Relaxed structures: Cr2PdTe6

Sheets with different numbers of (0001) layers were taken from layered Cr2PdTe6, stacked as in the bulk. Each sheet stands free in vacuum, and its atoms and in-plane lattice relaxed.

Cr2PdTe6 (P-31m), spin-polarized, relaxed in r2SCAN+rVV10:
{"group": "P-31m", "cell": {"a": 6.777, "c": 5.842}, "sites": [["Cr", "2c", "1/3", "2/3", 0], ["Pd", "1a", 0, 0, 0], ["Te", "6k", 0, 0.3351, 0.253]]}

Cr2PdTe6 (P-31m), spin-polarized, relaxed in rVV10:
{"group": "P-31m", "cell": {"a": 6.843, "c": 5.918}, "sites": [["Cr", "2c", "1/3", "2/3", 0], ["Pd", "1a", 0, 0, 0], ["Te", "6k", 0, 0.3394, 0.2557]]}

A sheet of Cr2PdTe6 (P-31m), 1 layer, spin-polarized, relaxed in r2SCAN+rVV10:
9
Lattice="6.4036 0 0 -3.2018 5.5456 0 0 0 16.0262" pbc="T T F"
Te 2.128 0 6.36
Te -1.064 1.843 6.36
Te 2.138 3.703 6.36
Pd 0 0 8.013
Cr 3.202 1.849 8.013
Cr 0 3.697 8.013
Te 4.276 0 9.667
Te 1.064 1.843 9.667
Te -2.138 3.703 9.667

A sheet of Cr2PdTe6 (P-31m), 1 layer, spin-polarized, relaxed in rVV10:
9
Lattice="6.5007 0 0 -3.2504 5.6298 0 0 0 16.0262" pbc="T T F"
Te 2.183 0 6.346
Te -1.091 1.89 6.346
Te 2.159 3.74 6.346
Pd 0 0 8.013
Cr 3.25 1.877 8.013
Cr 0 3.753 8.013
Te 4.318 0 9.68
Te 1.091 1.89 9.68
Te -2.159 3.74 9.68

A sheet of Cr2PdTe6 (P-31m), 2 layers, spin-polarized, relaxed in r2SCAN+rVV10:
18
Lattice="6.6316 0 0 -3.3158 5.7432 0 0 0 21.9445" pbc="T T F"
Te 2.174 0 6.416
Te -1.087 1.883 6.416
Te 2.229 3.86 6.416
Pd 0 0 8.016
Cr 3.316 1.914 7.952
Cr 0 3.829 7.952
Te 4.392 0 9.51
Te 1.12 1.939 9.51
Te -2.196 3.804 9.51
Te 2.239 0 12.434
Te -1.12 1.939 12.434
Te 2.196 3.804 12.434
Pd 0 0 13.928
Cr 3.316 1.914 13.993
Cr 0 3.829 13.993
Te 4.457 0 15.529
Te 1.087 1.883 15.529
Te -2.229 3.86 15.529

A sheet of Cr2PdTe6 (P-31m), 2 layers, spin-polarized, relaxed in rVV10:
18
Lattice="6.7182 0 0 -3.3591 5.8181 0 0 0 21.9445" pbc="T T F"
Te 2.231 0 6.368
Te -1.115 1.932 6.368
Te 2.244 3.886 6.368
Cr 3.359 1.939 7.928
Cr 0 3.879 7.928
Pd 0 0 7.986
Te 4.428 0 9.507
Te 1.145 1.983 9.507
Te -2.214 3.835 9.507
Te 2.29 0 12.437
Te -1.145 1.983 12.437
Te 2.214 3.835 12.437
Pd 0 0 13.958
Cr 3.359 1.939 14.016
Cr 0 3.879 14.016
Te 4.488 0 15.576
Te 1.115 1.932 15.576
Te -2.244 3.886 15.576
